Monoclinic Sr2Si2As3P from first principles

This crystal was derived from SrSiAs2 (I-42d) by replacing 25% of the As by P in an ordered pattern.

Method
r2SCAN: meta-GGA DFT (our DFT code), gave the structure
HSE06: hybrid DFT (VASP), relaxed for itself
PBEsol: plane-wave DFT (our DFT code), relaxed for itself

Computing times, on virtual CPUs of a shared AMD EPYC server
Method | k-points | One run
r2SCAN (our DFT code) | 5×5×5 | 70 s on 1 CPU
PBEsol (our DFT code) | 5×5×5 | 55 s on 1 CPU
HSE06 (VASP) | 3×3×3 | not given
HISS (our DFT code) | 3×3×3 | 87 s on 1 CPU
One run is the wall time to compute the 8-atom cell from scratch, at fixed geometry with those k-points, plus any analysis of its bands, orbitals and charges, which differs between methods. Semilocal runs correct the energies, forces and stresses of HSE06 (VASP) and HISS (our DFT code) for a coarse k-mesh, and a single run's time leaves them out.

The formation energy's elemental references include orthorhombic P. The HSE06 k-mesh is coarse, which can put its gap about 0.05 eV off.

Structure
The crystal is monoclinic (C2). Its primitive cell in JSON:
{"lattice_angstrom": [[-3.5231, 3.5564, 4.0642], [3.5231, -3.4616, 3.978], [3.5231, 3.4616, -3.978]], "species": ["Si", "Si", "P", "As", "As", "As", "Sr", "Sr"], "fractional": [[0.4987, 0.4999, 0.9911], [0.2513, 0.7424, 0.5013], [0.375, 0.4649, 0.5899], [0.5403, 0.1228, 0.9104], [0.875, 0.7856, 0.4106], [0.2097, 0.62, 0.0824], [0.0094, 0.012, 0.0117], [0.7406, 0.2523, 0.5026]]}

Properties
Band gap (eV): r2SCAN gives 1.28, HSE06 gives 1.59, PBEsol gives 0.75
Formation energy (eV/atom): r2SCAN gives −0.774, HSE06 gives −0.721, PBEsol gives −0.641
Volume per atom (Å³): r2SCAN gives 24.85, HSE06 gives 24.78, PBEsol gives 24.07
Mean static permittivity: r2SCAN gives 16.7
Bulk modulus (GPa): PBEsol gives 51
Harmonic-mean hole mass (m_e): r2SCAN gives 0.34, HSE06 gives 0.32, PBEsol gives 0.27

In r2SCAN the gap is indirect; the valence edge is mainly As p and P p; the conduction edge is mainly Sr d, Si s and As p.

Stability
At 0 K, r2SCAN finds no imaginary vibration at the zone centre.